Relaxed structures: AgAsO3

Films of AgAsO3 were cut with (11-20) or (10-11) faces. Each has the bulk's composition, and bare surfaces. Indices refer to the conventional cell of the ordered crystal (R-3). The in-plane lattice was held at the bulk's, and all atoms relaxed.

AgAsO3 (R-3), relaxed in PBEsol:
{"group": "R-3", "cell": {"a": 4.92, "c": 16.996}, "sites": [["Ag", "6c", 0, 0, 0.1445], ["As", "6c", 0, 0, 0.3356], ["O", "18f", 0.0039, 0.3854, 0.9384]]}

The (11-20) surface of AgAsO3 (R-3), 9.8 Å film, relaxed in PBEsol:
40
Lattice="8.0229 0 0 -1.9895 6.0172 0 0 0 22.2948" pbc="T T F"
O 0.927 2.23 6.113
Ag 2.287 3.743 6.345
O 3.392 5.472 6.396
O 6.713 1.406 7.338
Ag 4.293 1.791 7.262
As 0.528 1.468 7.548
O -1.669 5.681 7.607
As 4.508 5.641 7.659
O 2.265 1.319 8.29
O 4.591 3.884 8.258
O 0.252 2.278 9.136
Ag -0.142 4.7 9.229
O 3.845 5.934 9.29
O 2.119 3.912 9.481
As 1.958 2.126 9.944
As 3.866 4.182 9.943
Ag 6.358 2.096 10.295
O 3.738 2.35 10.31
O 5.586 4.242 10.644
O 1.795 0.451 10.696
O 1.221 2.558 11.599
O 3.464 4.783 11.651
O 7.301 0.658 11.984
Ag 4.682 0.913 11.999
As 1.059 0.883 12.351
As 5.184 4.844 12.352
O -1.092 5.114 12.814
O 5.205 3.092 13.004
Ag 1.169 4.325 13.066
O 2.764 0.731 13.158
O 0.751 1.69 14.004
O 4.459 5.142 14.037
As 4.542 3.384 14.635
As 2.489 1.54 14.747
O 2.696 3.345 14.687
Ag 6.746 1.217 15.032
O 4.326 1.602 14.957
O 5.658 3.554 15.899
Ag -1.26 5.283 15.949
O 2.09 0.779 16.182

The (10-11) surface of AgAsO3 (R-3), 12.4 Å film, relaxed in PBEsol:
30
Lattice="6.3375 0 0 -1.9095 4.5339 0 0 0 24.921" pbc="T T F"
O 4.508 1.965 6.38
Ag 2.969 0.597 6.858
O -0.567 3.991 7.582
As 5.348 2.176 7.814
O 5.149 0.389 8.361
O 0.708 1.854 8.356
As 0.464 0.132 9.071
O 4.482 2.836 9.236
Ag 1.934 3.443 9.593
O 1.974 0.2 10.099
O 6.053 0.479 10.744
Ag 4.069 1.541 11.083
O 1.621 2.316 11.644
As 1.194 0.507 11.801
O -0.925 3.268 12.305
O 2.834 0.206 12.616
As 0.716 2.966 13.12
O 0.288 1.157 13.277
Ag 4.178 1.932 13.838
O 2.194 2.995 14.177
O -0.064 3.273 14.822
Ag 6.313 0.031 15.328
O 3.765 0.637 15.685
As 1.445 3.341 15.85
O 1.202 1.619 16.565
O 3.098 3.084 16.56
As 2.899 1.297 17.106
O 0.567 4.016 17.339
Ag -1.059 2.876 18.062
O 3.739 1.508 18.541
